Computed properties of TaFeGa5 (P4/mmm)

TaFeGa5 was modelled from ZrFeGa5 (P4/mmm) by replacing Zr by Ta.

Structure relaxed by r2SCAN in the program VASP. Relaxed separately: PBEsol (VASP), the machine-learned potential PET-OMat-S and WC (GPAW).

Computing times, on virtual CPUs of a shared Intel Xeon server
Method | k-points | One run
r2SCAN (VASP) | 9×9×5 | not given
PBEsol (VASP) | 9×9×5 | not given
WC (GPAW) | 9×9×5 | 51 s on 2 CPUs
revTPSS (VASP) | 9×9×5 | not given
PET-OMat-S | n/a | under 1 s on 1 CPU
PBEsol+DMFT (w2dynamics) | 10×10×6 | not given
One run is the wall time to compute the 7-atom cell from scratch, at fixed geometry with those k-points, plus any analysis of its bands, orbitals and charges, which differs between methods. DMFT's k-points and times are for primitive cells, which can have fewer atoms, and one run covers its bands and all the iterations of its loop.

The properties listed below are for a state with no moment on Fe. Optical values are for the mean permittivity over polarisations, from direct transitions, broadened by 0.1 eV or more, and lack excitons, local fields and phonons. They have a k-mesh of their own (18×18×10), which can leave them a few per cent off. Free electrons have Gaussian fillings of 0.2 eV here, and an assumed damping of 0.1 eV. In tests on known metals, the reflectance of orange or red light was typically 5 points off, but up to 30 in coloured ones such as copper and gold. In tests on known crystals, the index and extinction at 193 nm were typically 0.1 off, and at times 0.6. The density of states is a broadened average over interpolated bands, and can be 20% or more from the value at the Fermi level itself.

data_TaFeGa5
_symmetry_space_group_name_H-M 'P4/mmm'
_symmetry_Int_Tables_number 123
_cell_length_a 4.037
_cell_length_b 4.037
_cell_length_c 6.505
_cell_angle_alpha 90
_cell_angle_beta 90
_cell_angle_gamma 90
loop_
_atom_site_label
_atom_site_fract_x
_atom_site_fract_y
_atom_site_fract_z
Fe1 0 0 0.5
Ga1 0.5 0.5 0
Ga2 0 0.5 0.3016
Ta1 0 0 0

Property | Method and value
Formation energy (eV/atom) | r2SCAN gives −0.050, PBEsol gives −0.161, PET-OMat-S gives −0.110
Volume per atom (Å³) | r2SCAN gives 15.15, PBEsol gives 15.02, PET-OMat-S gives 15.75, WC gives 15.28
Reflectance at 589 nm (%) | r2SCAN gives 50.4, PBEsol gives 53.0, WC gives 51.0
Refractive index at 589 nm | r2SCAN gives 3.41, PBEsol gives 3.29, WC gives 3.15
Extinction coefficient at 193 nm | r2SCAN gives 3.22, PBEsol gives 3.10, WC gives 2.97
Bulk modulus (GPa) | PET-OMat-S gives 116
Density of states at E_F (states/eV per atom) | r2SCAN gives 0.47, PBEsol gives 0.52, WC gives 0.53

It has no band gap in r2SCAN, and the states at the Fermi level are mainly Fe d and Ta d. Dynamical mean-field theory (PBEsol+DMFT in w2dynamics; U = 6.6 eV and J = 0.82 eV on Fe d) describes the paramagnet at 600 K. Such results depend on U and J. The paramagnet is a Fermi liquid. It has a mass enhancement of 1.2 and no large unscreened d moment.

At 0 K, PET-OMat-S finds no imaginary vibration in a supercell of 56 atoms.